Crystal record: CoRuSi4 (I41/amd)

CoRuSi4 was derived from CoNiSi4 (I41/amd; itself made from NiSi2 by substitution) by replacing Ni by Ru.

Method
Structure relaxed by PBEsol in the program VASP. Relaxed separately: the machine-learned potential MACE-MPA-0.

Computing times, on virtual CPUs of a shared server
Method | k-points | One run
PBEsol (VASP) | 8×8×8 | 2.5 min on 4 CPUs
MACE-MPA-0 | n/a | under 1 s on 1 CPU
One run is the wall time to compute the 12-atom cell from scratch, at fixed geometry with those k-points, plus any analysis of its bands, orbitals and charges, which differs between methods.

A machine-learned potential finds that this structure, once disturbed, distorts and gains at least 73 meV per atom. The density of states is a broadened average over interpolated bands, and can be 20% or more from the value at the Fermi level itself. The properties listed below are for a state with no moment on Co.

Properties
Method | Formation energy (eV/atom) | Volume per atom (Å³) | Density of states within 0.4 eV of E_F (states/eV per atom)
PBEsol | −0.444 | 13.62 | 0.49
MACE-MPA-0 | −0.371 | 13.98 | n/a

It has no band gap in PBEsol, and the states at the Fermi level are mainly Co d, Ru d and Si p.

Stability
At 0 K, MACE-MPA-0 finds it unstable against strain.

Structure
The crystal is tetragonal (I41/amd). Its primitive cell in extended XYZ format, in Å:
12
Lattice="-2.7716 2.7716 5.32 2.7716 -2.7716 5.32 2.7716 2.7716 -5.32" pbc="T T T"
Si 1.5 1.386 1.33
Si 1.386 1.5 -1.33
Si 1.386 -1.271 3.99
Si -1.271 1.386 6.65
Si 1.271 1.386 6.65
Si 1.386 1.271 3.99
Si 1.386 4.043 -1.33
Si 4.043 1.386 1.33
Co 0 0 5.32
Co 2.772 0 2.66
Ru 0 0 0
Ru 0 2.772 2.66